Relaxed structures: AgCd

In AgCd, every Ag atom was replaced by Ca or Sc. Each began in the structure of AgCd, and the atoms and the lattice relaxed within its symmetry.

AgCd (Pm-3m), relaxed in LDA (GPAW):
{"group": "Pm-3m", "cell": {"a": 3.259}, "sites": [["Ag", "1a", 0, 0, 0], ["Cd", "1b", 0.5, 0.5, 0.5]]}

AgCd (Pm-3m), relaxed in SCAN (GPAW):
{"group": "Pm-3m", "cell": {"a": 3.325}, "sites": [["Ag", "1a", 0, 0, 0], ["Cd", "1b", 0.5, 0.5, 0.5]]}

CaCd (Pm-3m), relaxed in LDA (GPAW):
{"group": "Pm-3m", "cell": {"a": 3.702}, "sites": [["Ca", "1a", 0, 0, 0], ["Cd", "1b", 0.5, 0.5, 0.5]]}

CaCd (Pm-3m), relaxed in SCAN (GPAW):
{"group": "Pm-3m", "cell": {"a": 3.789}, "sites": [["Ca", "1a", 0, 0, 0], ["Cd", "1b", 0.5, 0.5, 0.5]]}

ScCd (Pm-3m), relaxed in LDA (GPAW):
{"group": "Pm-3m", "cell": {"a": 3.434}, "sites": [["Cd", "1b", 0.5, 0.5, 0.5], ["Sc", "1a", 0, 0, 0]]}

ScCd (Pm-3m), held on the lattice of AgCd, relaxed in PBEsol (VASP):
{"group": "Pm-3m", "cell": {"a": 3.31}, "sites": [["Cd", "1b", 0.5, 0.5, 0.5], ["Sc", "1a", 0, 0, 0]]}

ScCd (Pm-3m), held on the lattice of AgCd, relaxed in LDA (GPAW):
{"group": "Pm-3m", "cell": {"a": 3.259}, "sites": [["Cd", "1b", 0.5, 0.5, 0.5], ["Sc", "1a", 0, 0, 0]]}

ScCd (Pm-3m), held on the lattice of AgCd, relaxed in SCAN (GPAW):
{"group": "Pm-3m", "cell": {"a": 3.325}, "sites": [["Cd", "1b", 0.5, 0.5, 0.5], ["Sc", "1a", 0, 0, 0]]}
